Relaxed structures: Hf3IrAl3Si2

In Hf3IrAl3Si2, one Si atom in 6 was replaced by Ge or Sb. All runs used one cell of 27 atoms, in which the atoms and the lattice relaxed.

Hf3IrAl3Si2 (P31m), relaxed in r2SCAN (our DFT code):
{"group": "P31m", "cell": {"a": 6.563, "c": 3.971}, "sites": [["Al", "3c", 0, 0.7592, 0.5003], ["Hf", "3c", 0, 0.4258, 0.9998], ["Ir", "1a", 0, 0, 0.0003], ["Si", "2b", "1/3", "2/3", 0.4998]]}

Hf3IrAl3Si2 (P31m), relaxed in PBEsol (our DFT code):
{"group": "P31m", "cell": {"a": 6.549, "c": 3.948}, "sites": [["Al", "3c", 0, 0.2419, 0.4998], ["Hf", "3c", 0, 0.575, 0.0002], ["Ir", "1a", 0, 0, 0.9998], ["Si", "2b", "1/3", "2/3", 0.5002]]}

Hf3IrAl3Si2 (P31m), relaxed in vdW-DF3-opt2 (Quantum ESPRESSO):
{"group": "P31m", "cell": {"a": 6.563, "c": 3.967}, "sites": [["Al", "3c", 0, 0.7578, 0.5003], ["Hf", "3c", 0, 0.4253, 0.9997], ["Ir", "1a", 0, 0, 0.0003], ["Si", "2b", "1/3", "2/3", 0.4998]]}

Hf3IrAl3Si2 (P31m), relaxed in r2SCAN+rVV10+SOC (our DFT code):
{"group": "P31m", "cell": {"a": 6.561, "c": 3.948}, "sites": [["Al", "3c", 0, 0.7583, 0.5002], ["Hf", "3c", 0, 0.4226, 0.9999], ["Ir", "1a", 0, 0, 0.0001], ["Si", "2b", "1/3", "2/3", 0.4999]]}

Hf3IrAl3Si2 (P31m), relaxed in HSE06 (our DFT code):
{"group": "P31m", "cell": {"a": 6.561, "c": 3.979}, "sites": [["Al", "3c", 0, 0.76, 0.5003], ["Hf", "3c", 0, 0.4267, 0.9998], ["Ir", "1a", 0, 0, 0.0003], ["Si", "2b", "1/3", "2/3", 0.4997]]}

Hf3IrAl3Si2 (P31m), relaxed in HSE12s (our DFT code):
{"group": "P31m", "cell": {"a": 6.559, "c": 3.975}, "sites": [["Al", "3c", 0, 0.7602, 0.5003], ["Hf", "3c", 0, 0.4262, 0.9997], ["Ir", "1a", 0, 0, 0.0003], ["Si", "2b", "1/3", "2/3", 0.4998]]}

Ge substituting for Si in Hf3IrAl3Si2 (P31m), 1 in 6, relaxed in r2SCAN (our DFT code):
{"group": "R3", "cell": {"a": 11.395, "c": 11.919}, "sites": [["Al", "9b", 0.1595, 0.7506, 0.4979], ["Al", "9b", 0.1603, 0.7456, 0.8346], ["Al", "9b", 0.1611, 0.7477, 0.1671], ["Ge", "3a", 0, 0, 0.8322], ["Hf", "9b", 0.0493, 0.1921, 0.334], ["Hf", "9b", 0.05, 0.1927, 0.0031], ["Hf", "9b", 0.0519, 0.195, 0.6633], ["Ir", "9b", 0.0029, 0.6669, 0.6665], ["Si", "3a", 0, 0, 0.1679], ["Si", "3a", 0, 0, 0.5], ["Si", "9b", 0.0004, 0.3354, 0.5001]]}

Ge substituting for Si in Hf3IrAl3Si2 (P31m), 1 in 6, relaxed in PBEsol (our DFT code):
{"group": "R3", "cell": {"a": 11.366, "c": 11.85}, "sites": [["Al", "9b", 0.1601, 0.7504, 0.4982], ["Al", "9b", 0.161, 0.7463, 0.8343], ["Al", "9b", 0.1617, 0.748, 0.1672], ["Ge", "3a", 0, 0, 0.8325], ["Hf", "9b", 0.0497, 0.1921, 0.3339], ["Hf", "9b", 0.0505, 0.193, 0.0025], ["Hf", "9b", 0.0521, 0.1949, 0.6639], ["Ir", "9b", 0.0001, 0.669, 0.9999], ["Si", "3a", 0, 0, 0.1676], ["Si", "3a", 0, 0, 0.5001], ["Si", "9b", 0.0003, 0.335, 0.5001]]}

Ge substituting for Si in Hf3IrAl3Si2 (P31m), 1 in 6, relaxed in vdW-DF3-opt2 (Quantum ESPRESSO):
{"group": "R3", "cell": {"a": 11.389, "c": 11.905}, "sites": [["Al", "9b", 0.1603, 0.7507, 0.8315], ["Al", "9b", 0.1612, 0.7462, 0.1677], ["Al", "9b", 0.1619, 0.7481, 0.5004], ["Ge", "3a", 0, 0, 0.1659], ["Hf", "9b", 0.0494, 0.192, 0.6672], ["Hf", "9b", 0.0503, 0.1928, 0.3359], ["Hf", "9b", 0.0518, 0.1947, 0.9971], ["Ir", "9b", 0.0024, 0.6668, 0.9999], ["Si", "3a", 0, 0, 0.501], ["Si", "3a", 0, 0, 0.8335], ["Si", "9b", 0.0003, 0.3352, 0.8334]]}

Ge substituting for Si in Hf3IrAl3Si2 (P31m), 1 in 6, relaxed in r2SCAN+rVV10+SOC (our DFT code):
{"group": "R3", "cell": {"a": 11.387, "c": 11.851}, "sites": [["Al", "9b", 0.1599, 0.7504, 0.4981], ["Al", "9b", 0.1609, 0.7461, 0.8345], ["Al", "9b", 0.1616, 0.7479, 0.1672], ["Ge", "3a", 0, 0, 0.8323], ["Hf", "9b", 0.0515, 0.1931, 0.3339], ["Hf", "9b", 0.0517, 0.1936, 0.0028], ["Hf", "9b", 0.0537, 0.1958, 0.6635], ["Ir", "9b", 0.0026, 0.6667, 0.6666], ["Si", "3a", 0, 0, 0.1678], ["Si", "3a", 0, 0, 0.5001], ["Si", "9b", 0.0005, 0.3352, 0.5]]}

Ge substituting for Si in Hf3IrAl3Si2 (P31m), 1 in 6, relaxed in HSE06 (our DFT code):
{"group": "R3", "cell": {"a": 11.389, "c": 11.947}, "sites": [["Al", "9b", 0.1589, 0.7505, 0.4977], ["Al", "9b", 0.1596, 0.7451, 0.8348], ["Al", "9b", 0.1603, 0.7471, 0.1671], ["Ge", "3a", 0, 0, 0.8323], ["Hf", "9b", 0.0481, 0.1914, 0.3341], ["Hf", "9b", 0.0495, 0.1921, 0.0032], ["Hf", "9b", 0.0512, 0.1946, 0.6631], ["Ir", "9b", 0.0032, 0.6671, 0.6665], ["Si", "3a", 0, 0, 0.168], ["Si", "3a", 0, 0, 0.5], ["Si", "9b", 0.0003, 0.3354, 0.5002]]}

Ge substituting for Si in Hf3IrAl3Si2 (P31m), 1 in 6, relaxed in HSE12s (our DFT code):
{"group": "R3", "cell": {"a": 11.387, "c": 11.933}, "sites": [["Al", "9b", 0.1587, 0.7502, 0.8312], ["Al", "9b", 0.1594, 0.7452, 0.168], ["Al", "9b", 0.1602, 0.7471, 0.5004], ["Ge", "3a", 0, 0, 0.1657], ["Hf", "9b", 0.0486, 0.1916, 0.6673], ["Hf", "9b", 0.05, 0.1926, 0.3364], ["Hf", "9b", 0.0517, 0.1948, 0.9966], ["Ir", "9b", 0.0029, 0.6669, 0.9998], ["Si", "3a", 0, 0, 0.5012], ["Si", "3a", 0, 0, 0.8334], ["Si", "9b", 0.0004, 0.3353, 0.8335]]}

Sb substituting for Si in Hf3IrAl3Si2 (P31m), 1 in 6, relaxed in r2SCAN (our DFT code):
{"group": "R3", "cell": {"a": 11.556, "c": 11.862}, "sites": [["Al", "9b", 0.1544, 0.7567, 0.4956], ["Al", "9b", 0.161, 0.7452, 0.8336], ["Al", "9b", 0.164, 0.7508, 0.1693], ["Hf", "9b", 0.0516, 0.1939, 0.3341], ["Hf", "9b", 0.0568, 0.202, 0.007], ["Hf", "9b", 0.0604, 0.2043, 0.66], ["Ir", "9b", 0.002, 0.6631, 0.6662], ["Sb", "3a", 0, 0, 0.8321], ["Si", "3a", 0, 0, 0.1675], ["Si", "3a", 0, 0, 0.5017], ["Si", "9b", 0.0016, 0.3376, 0.5004]]}

Sb substituting for Si in Hf3IrAl3Si2 (P31m), 1 in 6, relaxed in PBEsol (our DFT code):
{"group": "R3", "cell": {"a": 11.516, "c": 11.797}, "sites": [["Al", "9b", 0.155, 0.7566, 0.8293], ["Al", "9b", 0.1615, 0.7458, 0.1663], ["Al", "9b", 0.1644, 0.7509, 0.503], ["Hf", "9b", 0.0505, 0.1925, 0.6676], ["Hf", "9b", 0.0563, 0.2013, 0.3397], ["Hf", "9b", 0.0597, 0.2033, 0.9937], ["Ir", "9b", 0.0009, 0.6624, 0.9995], ["Sb", "3a", 0, 0, 0.1655], ["Si", "3a", 0, 0, 0.5002], ["Si", "3a", 0, 0, 0.8354], ["Si", "9b", 0.0012, 0.3372, 0.8337]]}

Sb substituting for Si in Hf3IrAl3Si2 (P31m), 1 in 6, relaxed in vdW-DF3-opt2 (Quantum ESPRESSO):
{"group": "R3", "cell": {"a": 11.548, "c": 11.846}, "sites": [["Al", "9b", 0.1551, 0.7572, 0.8292], ["Al", "9b", 0.1617, 0.7456, 0.1665], ["Al", "9b", 0.1648, 0.7512, 0.5029], ["Hf", "9b", 0.0505, 0.1927, 0.6675], ["Hf", "9b", 0.0566, 0.2017, 0.3399], ["Hf", "9b", 0.0598, 0.2036, 0.9937], ["Ir", "9b", 0.0011, 0.6627, 0.9995], ["Sb", "3a", 0, 0, 0.1658], ["Si", "3a", 0, 0, 0.5002], ["Si", "3a", 0, 0, 0.8352], ["Si", "9b", 0.0013, 0.3374, 0.8338]]}

Sb substituting for Si in Hf3IrAl3Si2 (P31m), 1 in 6, relaxed in r2SCAN+rVV10+SOC (our DFT code):
{"group": "R3", "cell": {"a": 11.527, "c": 11.816}, "sites": [["Al", "9b", 0.1546, 0.7564, 0.496], ["Al", "9b", 0.1612, 0.7453, 0.8337], ["Al", "9b", 0.1641, 0.7507, 0.1691], ["Hf", "9b", 0.0524, 0.1939, 0.334], ["Hf", "9b", 0.0568, 0.2012, 0.0071], ["Hf", "9b", 0.0601, 0.2035, 0.6599], ["Ir", "9b", 0.0018, 0.6634, 0.6662], ["Sb", "3a", 0, 0, 0.8322], ["Si", "3a", 0, 0, 0.1675], ["Si", "3a", 0, 0, 0.5014], ["Si", "9b", 0.0016, 0.3376, 0.5004]]}

Sb substituting for Si in Hf3IrAl3Si2 (P31m), 1 in 6, relaxed in HSE06 (our DFT code):
{"group": "R3", "cell": {"a": 11.555, "c": 11.883}, "sites": [["Al", "9b", 0.1538, 0.7564, 0.4952], ["Al", "9b", 0.1604, 0.7449, 0.8338], ["Al", "9b", 0.1633, 0.7507, 0.1695], ["Hf", "9b", 0.0505, 0.1938, 0.3342], ["Hf", "9b", 0.0567, 0.2019, 0.0071], ["Hf", "9b", 0.0609, 0.2049, 0.66], ["Ir", "9b", 0.0023, 0.6631, 0.6661], ["Sb", "3a", 0, 0, 0.8316], ["Si", "3a", 0, 0, 0.1678], ["Si", "3a", 0, 0, 0.5021], ["Si", "9b", 0.002, 0.338, 0.5005]]}

Sb substituting for Si in Hf3IrAl3Si2 (P31m), 1 in 6, relaxed in HSE12s (our DFT code):
{"group": "R3", "cell": {"a": 11.556, "c": 11.866}, "sites": [["Al", "9b", 0.1537, 0.7558, 0.829], ["Al", "9b", 0.1604, 0.745, 0.1668], ["Al", "9b", 0.1633, 0.7505, 0.5028], ["Hf", "9b", 0.0517, 0.1943, 0.6674], ["Hf", "9b", 0.0577, 0.2024, 0.3402], ["Hf", "9b", 0.0615, 0.2049, 0.9935], ["Ir", "9b", 0.0016, 0.6629, 0.9995], ["Sb", "3a", 0, 0, 0.1652], ["Si", "3a", 0, 0, 0.5008], ["Si", "3a", 0, 0, 0.8353], ["Si", "9b", 0.002, 0.3378, 0.8337]]}
